YAuPb (P63/mmc)

This crystal was derived from CeCuPb (P63/mmc) by replacing Ce by Y, then replacing Cu by Au.

Our DFT code relaxed the cell in r2SCAN, with our DFT code's soft PAW datasets, plane waves to 500 eV, Gaussian smearing of 0.1 eV. A copy was also relaxed with the hybrid HSE06 (our DFT code), PBEsol (our DFT code) and the hybrid HSE12s+SOC (our DFT code).

Computing times, on virtual CPUs of a shared AMD EPYC server
Method | k-points | One run
r2SCAN (our DFT code) | 9×9×5 | 42 s on 1 CPU
r2SCAN (VASP) | 9×9×5 | not given
PBEsol (our DFT code) | 9×9×5 | 31 s on 1 CPU
r2SCAN+rVV10 (our DFT code) | 9×9×5 | 87 s on 1 CPU
HSE06 (our DFT code) | 7×7×4 | 49 s on 4 CPUs
HSE12s+SOC (our DFT code) | 7×7×4 | 2.4 min on 12 CPUs
One run is the wall time to compute the 6-atom cell from scratch, at fixed geometry with those k-points, plus any analysis of its bands, orbitals and charges, which differs between methods.

A machine-learned potential finds that this structure, once disturbed, distorts and gains at least 99 meV per atom. HSE06 tends to make a metal's bands too wide and its moments too large, so a GGA is often nearer to measurement. HSE12s+SOC tends to make a metal's bands too wide and its moments too large, so a GGA is often nearer to measurement. HSE12s is a refit of the screened hybrid HSE06, with more exact exchange of half the range. The density of states is a broadened average over interpolated bands, and can be 20% or more from the value at the Fermi level itself.

The crystal is hexagonal, P63/mmc (No. 194), with a = 4.782 Å, c = 7.467 Å. Its sites are Au 2c (1/3, 2/3, 1/4); Y 2a (0, 0, 0); Pb 2d (2/3, 1/3, 1/4).

Formation energy (eV/atom): r2SCAN gives −0.627, HSE06 gives −0.628, PBEsol gives −0.568
Volume per atom (Å³): r2SCAN gives 24.65, HSE06 gives 24.50, PBEsol gives 23.51, HSE12s+SOC gives 24.38
Bulk modulus (GPa): HSE06 gives 74, PBEsol gives 79
Density of states at E_F (states/eV per atom): r2SCAN gives 0.50, HSE06 gives 0.37, PBEsol gives 0.71, HSE12s+SOC gives 0.37
Shear modulus (GPa): HSE06 gives 34, PBEsol gives 29
Debye temperature from elasticity (K): HSE06 gives 199, PBEsol gives 184
Highest phonon at Γ (cm⁻¹): HSE06 gives 176, PBEsol gives 180, HSE12s+SOC gives 176

It has no band gap in r2SCAN. It has none in HSE06 or HSE12s+SOC either. r2SCAN-L in the program VASP has no result, as it failed a test of convergence.

A sample of this composition has been made, with a cell that fits F-43m (quoted by Pandey et al., 2021).

At 0 K, PBEsol finds it unstable, with imaginary vibration at the zone centre (down to 83i cm⁻¹).